LiAgAlGaS4 (I-4)

This crystal was built from LiAgAl2S4 (I-4) by replacing 50% of the Al by Ga in an ordered pattern.

HSE06: hybrid DFT (our DFT code), gave the structure
r2SCAN: meta-GGA DFT (our DFT code), relaxed for itself
PET-OMAD-S+D3(BJ): machine-learned potential, relaxed for itself
rSCAN: meta-GGA DFT (GPAW), relaxed for itself

Computing times, on virtual CPUs of a shared AMD EPYC server
Method | k-points | One run
HSE06 (our DFT code) | 6×6×6 | 58 s on 4 CPUs
r2SCAN (our DFT code) | 6×6×6 | 49 s on 1 CPU
rSCAN (GPAW) | 6×6×6 | not given
DD-r2SCANH (our DFT code) | 4×4×4 | 51 s on 2 CPUs
PET-OMAD-S+D3(BJ) | n/a | 1.1 s on 1 CPU
One run is the wall time to compute the 8-atom cell from scratch, at fixed geometry with those k-points, plus any analysis of its bands, orbitals and charges, which differs between methods. One run of DD-r2SCANH (our DFT code) leaves out the run for its permittivity.

The formation energy's elemental references include the S8 molecule.

The crystal is tetragonal, I-4 (No. 82), with a = 5.665 Å, c = 10.356 Å. Its sites are Li 2a (0, 0, 0); Ga 2b (0, 0, 1/2); Al 2c (0, 1/2, 1/4); S 8g (0.215, 0.260, 0.3783); Ag 2d (1/2, 0, 1/4). Li has 4 S at 2.46 Å; Al has 4 S at 2.26 Å; Ga has 4 S at 2.29 Å.

Property | HSE06 | r2SCAN | PET-OMAD-S+D3(BJ) | rSCAN
Band gap (eV) | 3.53 | 2.87 | n/a | 2.79
Formation energy (eV/atom) | −1.036 | −1.073 | −0.968 | −1.072
Volume per atom (Å³) | 20.77 | 20.66 | 19.49 | 20.71
Bulk modulus (GPa) | 56 | 57 | 61 | n/a
Harmonic-mean electron mass (m_e) | n/a | 0.293 | n/a | 0.294
Harmonic-mean hole mass (m_e) | n/a | 1.54 | n/a | 1.52
Shear modulus (GPa) | 24 | 23 | 20 | n/a
Debye temperature from elasticity (K) | 321 | 316 | 295 | n/a

AK13 in the program VASP disagrees on the harmonic-mean electron mass, giving 1.530 m_e.

At 0 K, PBEsol in our DFT code finds no imaginary vibration at the zone centre.